Relaxed structures: W3Mo3Al2

In W3Mo3Al2, one W atom in 12 (site 1 of 2) was replaced by V, Mn or Hf. All runs used one cell of 32 atoms, in which the atoms and the lattice relaxed.

V substituting for W (site 1 of 2) in W3Mo3Al2 (Pmm2), 1 in 12, relaxed in r2SCAN:
{"group": "Imm2", "cell": {"a": 9.85, "b": 9.986, "c": 9.87}, "sites": [["Al", "4c", 0.2481, 0, 0.1246], ["Al", "4c", 0.2493, 0, 0.6259], ["Al", "4d", 0, 0.2483, 0.8757], ["Al", "4d", 0, 0.2493, 0.3745], ["Mo", "2a", 0, 0, 0.246], ["Mo", "2a", 0, 0, 0.755], ["Mo", "2b", 0, 0.5, 0.2503], ["Mo", "2b", 0, 0.5, 0.7501], ["Mo", "8e", 0.125, 0.2502, 0.6247], ["Mo", "8e", 0.1251, 0.2501, 0.1247], ["V", "2a", 0, 0, 0], ["W", "2a", 0, 0, 0.4998], ["W", "2b", 0, 0.5, 0.5], ["W", "2b", 0, 0.5, 0.9998], ["W", "8e", 0.2499, 0.3752, 0.8756], ["W", "8e", 0.25, 0.3751, 0.3757]]}

V substituting for W (site 1 of 2) in W3Mo3Al2 (Pmm2), 1 in 12, relaxed in PBEsol:
{"group": "Imm2", "cell": {"a": 9.805, "b": 9.943, "c": 9.825}, "sites": [["Al", "4c", 0.248, 0, 0.1245], ["Al", "4c", 0.2492, 0, 0.626], ["Al", "4d", 0, 0.2482, 0.8757], ["Al", "4d", 0, 0.2493, 0.3744], ["Mo", "2a", 0, 0, 0.2457], ["Mo", "2a", 0, 0, 0.7553], ["Mo", "2b", 0, 0.5, 0.2503], ["Mo", "2b", 0, 0.5, 0.7501], ["Mo", "8e", 0.125, 0.2501, 0.6248], ["Mo", "8e", 0.1251, 0.2502, 0.1247], ["V", "2a", 0, 0, 0.0001], ["W", "2a", 0, 0, 0.4999], ["W", "2b", 0, 0.5, 0.5], ["W", "2b", 0, 0.5, 0.9998], ["W", "8e", 0.2499, 0.3752, 0.8755], ["W", "8e", 0.2499, 0.3751, 0.3757]]}

V substituting for W (site 1 of 2) in W3Mo3Al2 (Pmm2), 1 in 12, relaxed in HSE06:
{"group": "Imm2", "cell": {"a": 9.805, "b": 9.957, "c": 9.833}, "sites": [["Al", "4c", 0.2479, 0, 0.1247], ["Al", "4c", 0.2492, 0, 0.6262], ["Al", "4d", 0, 0.2481, 0.8756], ["Al", "4d", 0, 0.2493, 0.3742], ["Mo", "2a", 0, 0, 0.2455], ["Mo", "2a", 0, 0, 0.7553], ["Mo", "2b", 0, 0.5, 0.2503], ["Mo", "2b", 0, 0.5, 0.75], ["Mo", "8e", 0.1249, 0.2502, 0.6246], ["Mo", "8e", 0.125, 0.2501, 0.1246], ["V", "2a", 0, 0, 0.0001], ["W", "2a", 0, 0, 0.4999], ["W", "2b", 0, 0.5, 0.5001], ["W", "2b", 0, 0.5, 0.9999], ["W", "8e", 0.2499, 0.3751, 0.8757], ["W", "8e", 0.2499, 0.125, 0.8758]]}

Mn substituting for W (site 1 of 2) in W3Mo3Al2 (Pmm2), 1 in 12, relaxed in r2SCAN:
{"group": "Imm2", "cell": {"a": 9.835, "b": 9.966, "c": 9.855}, "sites": [["Al", "4c", 0.2468, 0, 0.1234], ["Al", "4c", 0.249, 0, 0.6257], ["Al", "4d", 0, 0.2472, 0.8768], ["Al", "4d", 0, 0.2493, 0.3749], ["Mn", "2a", 0, 0, 0.0002], ["Mo", "2a", 0, 0, 0.2444], ["Mo", "2a", 0, 0, 0.7564], ["Mo", "2b", 0, 0.5, 0.2503], ["Mo", "2b", 0, 0.5, 0.7501], ["Mo", "8e", 0.1249, 0.2503, 0.6253], ["Mo", "8e", 0.125, 0.2503, 0.125], ["W", "2a", 0, 0, 0.4997], ["W", "2b", 0, 0.5, 0.5004], ["W", "2b", 0, 0.5, 0.9991], ["W", "8e", 0.2498, 0.3752, 0.875], ["W", "8e", 0.2499, 0.3751, 0.3755]]}

Mn substituting for W (site 1 of 2) in W3Mo3Al2 (Pmm2), 1 in 12, relaxed in PBEsol:
{"group": "Imm2", "cell": {"a": 9.789, "b": 9.926, "c": 9.812}, "sites": [["Al", "4c", 0.2468, 0, 0.1236], ["Al", "4c", 0.2491, 0, 0.6258], ["Al", "4d", 0, 0.2472, 0.8767], ["Al", "4d", 0, 0.2493, 0.3747], ["Mn", "2a", 0, 0, 0.0002], ["Mo", "2a", 0, 0, 0.2444], ["Mo", "2a", 0, 0, 0.7564], ["Mo", "2b", 0, 0.5, 0.2503], ["Mo", "2b", 0, 0.5, 0.7501], ["Mo", "8e", 0.1249, 0.2502, 0.6253], ["Mo", "8e", 0.125, 0.2503, 0.1249], ["W", "2a", 0, 0, 0.4997], ["W", "2b", 0, 0.5, 0.5004], ["W", "2b", 0, 0.5, 0.9992], ["W", "8e", 0.2498, 0.3752, 0.875], ["W", "8e", 0.2499, 0.3751, 0.3755]]}

Mn substituting for W (site 1 of 2) in W3Mo3Al2 (Pmm2), 1 in 12, relaxed in HSE06:
{"group": "Imm2", "cell": {"a": 9.792, "b": 9.933, "c": 9.819}, "sites": [["Al", "4c", 0.2461, 0, 0.1232], ["Al", "4c", 0.2489, 0, 0.6257], ["Al", "4d", 0, 0.2464, 0.877], ["Al", "4d", 0, 0.2492, 0.3749], ["Mn", "2a", 0, 0, 0.0002], ["Mo", "2a", 0, 0, 0.2438], ["Mo", "2a", 0, 0, 0.757], ["Mo", "2b", 0, 0.5, 0.2503], ["Mo", "2b", 0, 0.5, 0.7501], ["Mo", "8e", 0.1248, 0.2503, 0.6254], ["Mo", "8e", 0.125, 0.2502, 0.1252], ["W", "2a", 0, 0, 0.4997], ["W", "2b", 0, 0.5, 0.5006], ["W", "2b", 0, 0.5, 0.9992], ["W", "8e", 0.2496, 0.3752, 0.8749], ["W", "8e", 0.2498, 0.375, 0.3752]]}

Hf substituting for W (site 1 of 2) in W3Mo3Al2 (Pmm2), 1 in 12, relaxed in r2SCAN:
{"group": "Imm2", "cell": {"a": 9.889, "b": 10.02, "c": 9.944}, "sites": [["Al", "4c", 0.2478, 0.5, 0.6269], ["Al", "4c", 0.2498, 0, 0.6255], ["Al", "4d", 0, 0.2497, 0.3747], ["Al", "4d", 0, 0.2519, 0.8734], ["Hf", "2a", 0, 0, 0.0005], ["Mo", "2a", 0, 0, 0.2538], ["Mo", "2a", 0, 0, 0.7477], ["Mo", "2b", 0, 0.5, 0.2501], ["Mo", "2b", 0, 0.5, 0.7501], ["Mo", "8e", 0.125, 0.25, 0.624], ["Mo", "8e", 0.1254, 0.2522, 0.1255], ["W", "2a", 0, 0, 0.5002], ["W", "2b", 0, 0.5, 0.0004], ["W", "2b", 0, 0.5, 0.4995], ["W", "8e", 0.2478, 0.3748, 0.3747], ["W", "8e", 0.2499, 0.3752, 0.8763]]}

Hf substituting for W (site 1 of 2) in W3Mo3Al2 (Pmm2), 1 in 12, relaxed in PBEsol:
{"group": "Imm2", "cell": {"a": 9.845, "b": 9.972, "c": 9.901}, "sites": [["Al", "4c", 0.248, 0.5, 0.627], ["Al", "4c", 0.2497, 0, 0.6258], ["Al", "4d", 0, 0.2496, 0.3744], ["Al", "4d", 0, 0.2517, 0.8732], ["Hf", "2a", 0, 0, 0.0005], ["Mo", "2a", 0, 0, 0.2534], ["Mo", "2a", 0, 0, 0.748], ["Mo", "2b", 0, 0.5, 0.2501], ["Mo", "2b", 0, 0.5, 0.7501], ["Mo", "8e", 0.125, 0.25, 0.624], ["Mo", "8e", 0.1253, 0.2523, 0.1254], ["W", "2a", 0, 0, 0.5002], ["W", "2b", 0, 0.5, 0.0005], ["W", "2b", 0, 0.5, 0.4996], ["W", "8e", 0.2478, 0.3748, 0.3748], ["W", "8e", 0.2499, 0.3752, 0.8763]]}

Hf substituting for W (site 1 of 2) in W3Mo3Al2 (Pmm2), 1 in 12, relaxed in HSE06:
{"group": "Imm2", "cell": {"a": 9.851, "b": 9.994, "c": 9.906}, "sites": [["Al", "4c", 0.2479, 0.5, 0.6269], ["Al", "4c", 0.2498, 0, 0.6255], ["Al", "4d", 0, 0.2496, 0.3747], ["Al", "4d", 0, 0.2518, 0.8734], ["Hf", "2a", 0, 0, 0.0006], ["Mo", "2a", 0, 0, 0.254], ["Mo", "2a", 0, 0, 0.7474], ["Mo", "2b", 0, 0.5, 0.2501], ["Mo", "2b", 0, 0.5, 0.7501], ["Mo", "8e", 0.1249, 0.2501, 0.624], ["Mo", "8e", 0.1253, 0.2523, 0.1257], ["W", "2a", 0, 0, 0.5003], ["W", "2b", 0, 0.5, 0.0006], ["W", "2b", 0, 0.5, 0.4996], ["W", "8e", 0.2476, 0.3748, 0.3745], ["W", "8e", 0.2498, 0.3752, 0.8762]]}
